Relaxed structures: NiCo2Se4

In NiCo2Se4, every Co atom was replaced by Al or Ir. Each began in the structure of NiCo2Se4, and the atoms and the lattice relaxed within its symmetry.

NiCo2Se4 (C2/m), relaxed in r2SCAN (our DFT code):
{"group": "C2/m", "cell": {"a": 12.123, "b": 3.536, "c": 6.112, "beta": 119.04}, "sites": [["Co", "4i", 0.2396, 0.5, 0.723], ["Ni", "2a", 0, 0, 0], ["Se", "4i", 0.1269, 0, 0.4584], ["Se", "4i", 0.1367, 0.5, 0.9774]]}

NiCo2Se4 (C2/m), relaxed in BEEF-vdW (VASP):
{"group": "C2/m", "cell": {"a": 12.185, "b": 3.599, "c": 6.191, "beta": 119.31}, "sites": [["Co", "4i", 0.2406, 0.5, 0.722], ["Ni", "2a", 0, 0, 0], ["Se", "4i", 0.1259, 0, 0.4604], ["Se", "4i", 0.1369, 0.5, 0.9768]]}

NiAl2Se4 (C2/m), not the ground state, relaxed in PBEsol (our DFT code) (doubtful):
{"group": "C2/m", "cell": {"a": 12.743, "b": 3.695, "c": 6.22, "beta": 117.6}, "sites": [["Al", "4i", 0.2335, 0.5, 0.7091], ["Ni", "2a", 0, 0, 0], ["Se", "4i", 0.112, 0, 0.4348], ["Se", "4i", 0.1337, 0.5, 0.983]]}

NiAl2Se4 (C2/m), not the ground state, relaxed in BEEF-vdW (VASP) (doubtful):
{"group": "C2/m", "cell": {"a": 13.123, "b": 3.758, "c": 6.319, "beta": 117.61}, "sites": [["Al", "4i", 0.2346, 0.5, 0.7106], ["Ni", "2a", 0, 0, 0], ["Se", "4i", 0.1163, 0, 0.4383], ["Se", "4i", 0.1365, 0.5, 0.9832]]}

NiIr2Se4 (C2/m), relaxed in PBEsol (our DFT code):
{"group": "C2/m", "cell": {"a": 11.993, "b": 3.77, "c": 6.428, "beta": 121.7}, "sites": [["Ir", "4i", 0.2411, 0.5, 0.7303], ["Ni", "2a", 0, 0, 0], ["Se", "4i", 0.1213, 0, 0.4563], ["Se", "4i", 0.1313, 0.5, 0.9706]]}

NiIr2Se4 (C2/m), relaxed in BEEF-vdW (VASP):
{"group": "C2/m", "cell": {"a": 12.37, "b": 3.804, "c": 6.572, "beta": 120.8}, "sites": [["Ir", "4i", 0.2433, 0.5, 0.7324], ["Ni", "2a", 0, 0, 0], ["Se", "4i", 0.1253, 0, 0.4615], ["Se", "4i", 0.131, 0.5, 0.969]]}

NiAl2Se4 (C2/m), held on the lattice of NiCo2Se4, relaxed in r2SCAN (our DFT code):
{"group": "C2/m", "cell": {"a": 12.124, "b": 3.536, "c": 6.112, "beta": 119.05}, "sites": [["Al", "4i", 0.2365, 0.5, 0.7112], ["Ni", "2a", 0, 0, 0], ["Se", "4i", 0.1087, 0, 0.4396], ["Se", "4i", 0.1326, 0.5, 0.9746]]}

NiAl2Se4 (C2/m), held on the lattice of NiCo2Se4, relaxed in PBEsol (our DFT code):
{"group": "C2/m", "cell": {"a": 11.719, "b": 3.548, "c": 6.059, "beta": 119.71}, "sites": [["Al", "4i", 0.2377, 0.5, 0.7107], ["Ni", "2a", 0, 0, 0], ["Se", "4i", 0.1048, 0, 0.44], ["Se", "4i", 0.1305, 0.5, 0.9705]]}

NiAl2Se4 (C2/m), held on the lattice of NiCo2Se4, relaxed in BEEF-vdW (VASP):
{"group": "C2/m", "cell": {"a": 12.184, "b": 3.599, "c": 6.19, "beta": 119.28}, "sites": [["Al", "4i", 0.2382, 0.5, 0.7113], ["Ni", "2a", 0, 0, 0], ["Se", "4i", 0.1086, 0, 0.4418], ["Se", "4i", 0.1328, 0.5, 0.9733]]}
